Relaxed structures: B2NP

In B2NP, every B atom was replaced by Al or Ga. Each began in the structure of B2NP, and the atoms and the lattice relaxed within its symmetry.

B2NP (Amm2), unstable to distortion according to a learned potential, relaxed in r2SCAN+rVV10 (our DFT code):
{"group": "Amm2", "cell": {"a": 7.052, "b": 2.835, "c": 15.077}, "sites": [["B", "2a", 0, 0, 0.012], ["B", "2a", 0, 0, 0.3284], ["B", "2a", 0, 0, 0.6446], ["B", "2b", 0.5, 0, 0.2258], ["B", "2b", 0.5, 0, 0.5793], ["B", "2b", 0.5, 0, 0.8727], ["N", "2a", 0, 0, 0.5508], ["N", "2b", 0.5, 0, 0.1259], ["N", "2b", 0.5, 0, 0.7735], ["P", "2a", 0, 0, 0.2119], ["P", "2a", 0, 0, 0.8932], ["P", "2b", 0.5, 0, 0.4485]]}

B2NP (Amm2), unstable to distortion according to a learned potential, relaxed in LDA (CP2K):
{"group": "Amm2", "cell": {"a": 6.847, "b": 2.813, "c": 14.987}, "sites": [["B", "2a", 0, 0, 0.0125], ["B", "2a", 0, 0, 0.3288], ["B", "2a", 0, 0, 0.6451], ["B", "2b", 0.5, 0, 0.2254], ["B", "2b", 0.5, 0, 0.5788], ["B", "2b", 0.5, 0, 0.8724], ["N", "2a", 0, 0, 0.551], ["N", "2b", 0.5, 0, 0.1251], ["N", "2b", 0.5, 0, 0.773], ["P", "2a", 0, 0, 0.2124], ["P", "2a", 0, 0, 0.8938], ["P", "2b", 0.5, 0, 0.4483]]}

Al2NP (Amm2), unstable to distortion according to a learned potential, relaxed in r2SCAN+D3(BJ) (our DFT code):
{"group": "Amm2", "cell": {"a": 6.194, "b": 3.444, "c": 18.694}, "sites": [["Al", "2a", 0, 0, 0.3538], ["Al", "2a", 0, 0, 0.6697], ["Al", "2a", 0, 0, 0.9851], ["Al", "2b", 0.5, 0, 0.1293], ["Al", "2b", 0.5, 0, 0.4248], ["Al", "2b", 0.5, 0, 0.7764], ["N", "2a", 0, 0, 0.4476], ["N", "2b", 0.5, 0, 0.2294], ["N", "2b", 0.5, 0, 0.8793], ["P", "2a", 0, 0, 0.1034], ["P", "2a", 0, 0, 0.7852], ["P", "2b", 0.5, 0, 0.5495]]}

Al2NP (Amm2), unstable to distortion according to a learned potential, relaxed in rVV10 (our DFT code):
{"group": "Amm2", "cell": {"a": 6.69, "b": 3.485, "c": 18.768}, "sites": [["Al", "2a", 0, 0, 0.014], ["Al", "2a", 0, 0, 0.3299], ["Al", "2a", 0, 0, 0.6454], ["Al", "2b", 0.5, 0, 0.2244], ["Al", "2b", 0.5, 0, 0.5765], ["Al", "2b", 0.5, 0, 0.8718], ["N", "2a", 0, 0, 0.551], ["N", "2b", 0.5, 0, 0.1221], ["N", "2b", 0.5, 0, 0.7714], ["P", "2a", 0, 0, 0.2137], ["P", "2a", 0, 0, 0.8961], ["P", "2b", 0.5, 0, 0.4503]]}

Al2NP (Amm2), unstable to distortion according to a learned potential, relaxed in r2SCAN+rVV10 (our DFT code):
{"group": "Amm2", "cell": {"a": 6.283, "b": 3.451, "c": 18.705}, "sites": [["Al", "2a", 0, 0, 0.0148], ["Al", "2a", 0, 0, 0.3303], ["Al", "2a", 0, 0, 0.646], ["Al", "2b", 0.5, 0, 0.2237], ["Al", "2b", 0.5, 0, 0.5755], ["Al", "2b", 0.5, 0, 0.8709], ["N", "2a", 0, 0, 0.5521], ["N", "2b", 0.5, 0, 0.121], ["N", "2b", 0.5, 0, 0.7707], ["P", "2a", 0, 0, 0.2146], ["P", "2a", 0, 0, 0.8965], ["P", "2b", 0.5, 0, 0.4505]]}

Al2NP (Amm2), unstable to distortion according to a learned potential, relaxed in LDA (CP2K):
{"group": "Amm2", "cell": {"a": 5.82, "b": 3.427, "c": 18.753}, "sites": [["Al", "2a", 0, 0, 0.3531], ["Al", "2a", 0, 0, 0.6696], ["Al", "2a", 0, 0, 0.9846], ["Al", "2b", 0.5, 0, 0.1305], ["Al", "2b", 0.5, 0, 0.4251], ["Al", "2b", 0.5, 0, 0.777], ["N", "2a", 0, 0, 0.4462], ["N", "2b", 0.5, 0, 0.2299], ["N", "2b", 0.5, 0, 0.8802], ["P", "2a", 0, 0, 0.1031], ["P", "2a", 0, 0, 0.7845], ["P", "2b", 0.5, 0, 0.5495]]}

Ga2NP (Amm2), unstable to distortion according to a learned potential, relaxed in r2SCAN+D3(BJ) (our DFT code):
{"group": "Amm2", "cell": {"a": 6.64, "b": 3.504, "c": 18.579}, "sites": [["Ga", "2a", 0, 0, 0.0134], ["Ga", "2a", 0, 0, 0.3315], ["Ga", "2a", 0, 0, 0.6497], ["Ga", "2b", 0.5, 0, 0.2237], ["Ga", "2b", 0.5, 0, 0.5728], ["Ga", "2b", 0.5, 0, 0.8729], ["N", "2a", 0, 0, 0.5528], ["N", "2b", 0.5, 0, 0.1197], ["N", "2b", 0.5, 0, 0.7711], ["P", "2a", 0, 0, 0.2157], ["P", "2a", 0, 0, 0.8954], ["P", "2b", 0.5, 0, 0.448]]}

Ga2NP (Amm2), unstable to distortion according to a learned potential, relaxed in rVV10 (our DFT code):
{"group": "Amm2", "cell": {"a": 6.839, "b": 3.568, "c": 18.885}, "sites": [["Ga", "2a", 0, 0, 0.0134], ["Ga", "2a", 0, 0, 0.3318], ["Ga", "2a", 0, 0, 0.6503], ["Ga", "2b", 0.5, 0, 0.2233], ["Ga", "2b", 0.5, 0, 0.5726], ["Ga", "2b", 0.5, 0, 0.8726], ["N", "2a", 0, 0, 0.5532], ["N", "2b", 0.5, 0, 0.1196], ["N", "2b", 0.5, 0, 0.771], ["P", "2a", 0, 0, 0.216], ["P", "2a", 0, 0, 0.8957], ["P", "2b", 0.5, 0, 0.4472]]}

Ga2NP (Amm2), unstable to distortion according to a learned potential, relaxed in r2SCAN+rVV10 (our DFT code):
{"group": "Amm2", "cell": {"a": 6.623, "b": 3.507, "c": 18.602}, "sites": [["Ga", "2a", 0, 0, 0.3502], ["Ga", "2a", 0, 0, 0.6685], ["Ga", "2a", 0, 0, 0.9866], ["Ga", "2b", 0.5, 0, 0.1272], ["Ga", "2b", 0.5, 0, 0.4272], ["Ga", "2b", 0.5, 0, 0.7764], ["N", "2a", 0, 0, 0.4471], ["N", "2b", 0.5, 0, 0.229], ["N", "2b", 0.5, 0, 0.8804], ["P", "2a", 0, 0, 0.1045], ["P", "2a", 0, 0, 0.7843], ["P", "2b", 0.5, 0, 0.552]]}

Ga2NP (Amm2), unstable to distortion according to a learned potential, relaxed in LDA (CP2K):
{"group": "Amm2", "cell": {"a": 6.332, "b": 3.497, "c": 18.592}, "sites": [["Ga", "2a", 0, 0, 0.0143], ["Ga", "2a", 0, 0, 0.3322], ["Ga", "2a", 0, 0, 0.6508], ["Ga", "2b", 0.5, 0, 0.2227], ["Ga", "2b", 0.5, 0, 0.5719], ["Ga", "2b", 0.5, 0, 0.8718], ["N", "2a", 0, 0, 0.5539], ["N", "2b", 0.5, 0, 0.1185], ["N", "2b", 0.5, 0, 0.7701], ["P", "2a", 0, 0, 0.2168], ["P", "2a", 0, 0, 0.8963], ["P", "2b", 0.5, 0, 0.4473]]}
